Relaxed structures: Ge4SSe2Te

A uniaxial stress strained Ge4SSe2Te along [100]. Positive strain is tensile. Indices refer to the conventional cell of the ordered crystal (Pm). The atoms and the rest of the lattice relaxed, so that the only stress is the imposed one.

Ge4SSe2Te (Pm), +1.2% uniaxial strain along [100], relaxed in rev-vdW-DF2 (VASP):
{"group": "Pm", "cell": {"a": 4.504, "b": 3.902, "c": 11.032, "beta": 90.67}, "sites": [["Ge", "1a", 0.6249, 0, 0.3704], ["Ge", "1a", 0.8436, 0, 0.8902], ["Ge", "1b", 0.11, 0.5, 0.1148], ["Ge", "1b", 0.4289, 0.5, 0.6412], ["S", "1b", 0.499, 0.5, 0.8585], ["Se", "1a", 0.4914, 0, 0.139], ["Se", "1b", 0.0047, 0.5, 0.3441], ["Te", "1a", 0.9975, 0, 0.6417]]}

Ge4SSe2Te (Pm), +2.4% uniaxial strain along [100], relaxed in rev-vdW-DF2 (VASP):
{"group": "Pm", "cell": {"a": 4.557, "b": 3.886, "c": 11.003, "beta": 90.68}, "sites": [["Ge", "1a", 0.6271, 0, 0.3711], ["Ge", "1a", 0.8414, 0, 0.8912], ["Ge", "1b", 0.1123, 0.5, 0.1139], ["Ge", "1b", 0.4268, 0.5, 0.6401], ["S", "1b", 0.5008, 0.5, 0.858], ["Se", "1a", 0.4892, 0, 0.1394], ["Se", "1b", 0.0024, 0.5, 0.3436], ["Te", "1a", 0.9999, 0, 0.6426]]}

Ge4SSe2Te (Pm), +3.6% uniaxial strain along [100], relaxed in rev-vdW-DF2 (VASP):
{"group": "Pm", "cell": {"a": 4.61, "b": 3.871, "c": 10.97, "beta": 90.76}, "sites": [["Ge", "1a", 0.6306, 0, 0.3716], ["Ge", "1a", 0.8391, 0, 0.8924], ["Ge", "1b", 0.1153, 0.5, 0.113], ["Ge", "1b", 0.4228, 0.5, 0.639], ["S", "1b", 0.5021, 0.5, 0.8577], ["Se", "1a", 0.488, 0, 0.1397], ["Se", "1b", 0.0016, 0.5, 0.343], ["Te", "1a", 0.0005, 0, 0.6437]]}

Ge4SSe2Te (Pm), +3.6% uniaxial strain along [100], other dimensions held, relaxed in rev-vdW-DF2 (VASP):
{"group": "Pm", "cell": {"a": 4.611, "b": 3.919, "c": 11.069, "beta": 90.67}, "sites": [["Ge", "1a", 0.6291, 0, 0.369], ["Ge", "1a", 0.8397, 0, 0.8902], ["Ge", "1b", 0.1155, 0.5, 0.115], ["Ge", "1b", 0.4232, 0.5, 0.6416], ["S", "1b", 0.504, 0.5, 0.8579], ["Se", "1a", 0.4873, 0, 0.1397], ["Se", "1b", 0.9994, 0.5, 0.3428], ["Te", "1a", 0.0018, 0, 0.6439]]}
